Cubic NbWCuRu from first principles

NbWCuRu was derived from NbWMoRu (F-43m; itself made from Nb2WRu by substitution) by replacing Mo by Cu.

How was it computed?
PBEsol: plane-wave DFT, gave the structure
PET-OMAD-S: machine-learned potential, relaxed for itself

Computing times, on virtual CPUs of a shared Intel Xeon (Granite Rapids) server
Method | k-points | One run
PBEsol | 10×10×10 | 18 s on 1 CPU
r2SCAN | 10×10×10 | 18 s on 1 CPU
PET-OMAD-S | n/a | under 1 s on 1 CPU
One run is the wall time to compute the 4-atom cell from scratch, at fixed geometry with those k-points, plus any analysis of its bands, orbitals and charges, which differs between methods.

A machine-learned potential finds that this structure, once disturbed, distorts and gains at least 151 meV per atom. The plasma energy is the unscreened one, from the bands' slopes on the Fermi surface, which was sampled on a fine grid of its own, and not on the k-mesh. It is not the plasmon's energy, which is shifted by transitions between bands. Among metals that have been measured, Drude fits to optical data mostly come within 10% of such values for simple and noble metals. They are up to about 40% lower for transition metals and their compounds, and lower still for strongly correlated ones. Spin-orbit coupling can matter with W: in tests on metals with 5d elements, it lowered the plasma energy by 5% typically and 17% at most. The product ρλ of resistivity and mean free path follows from the Fermi surface alone, which was sampled on a fine grid of its own, and not on the k-mesh. It assumes one mean free path λ for all electrons, and gives neither ρ nor λ by itself. The smaller it is, the less resistivity a thin film's or wire's surfaces add. As a guide to real films it is rough: among metals that have been measured, fits to resistivity against thickness match it for some, and are larger for most, at times tenfold. Spin-orbit coupling can matter with W: in tests on W and Pt, it raised ρλ by 10 to 25%.

What does the calculation predict?
Formation energy (eV/atom): PBEsol gives 0.288, PET-OMAD-S gives 0.309
Volume per atom (Å³): PBEsol gives 14.57, PET-OMAD-S gives 14.61
Drude plasma energy (mean over directions), in eV: PBEsol gives 5.16
Resistivity times mean free path, ρλ (mean over directions), in 10⁻¹⁶ Ω m²: PBEsol gives 6.96

It has no band gap in PBEsol, and the states at the Fermi level are mainly W d and Ru d.

What is known of its stability?
At 0 K, PBEsol finds no imaginary vibration at the zone centre, though PET-OMAD-S finds almost no stiffness against one strain. In PBEsol it is unstable against its elements.

Where are the atoms?
{"space_group": "F-43m (No. 216)", "abc_angstrom": [6.154, 6.154, 6.154], "angles": [90, 90, 90], "sites": [["Nb", "4d", 0.25, 0.25, 0.75], ["Cu", "4c", 0.25, 0.25, 0.25], ["Ru", "4b", 0, 0, 0.5], ["W", "4a", 0, 0, 0]]}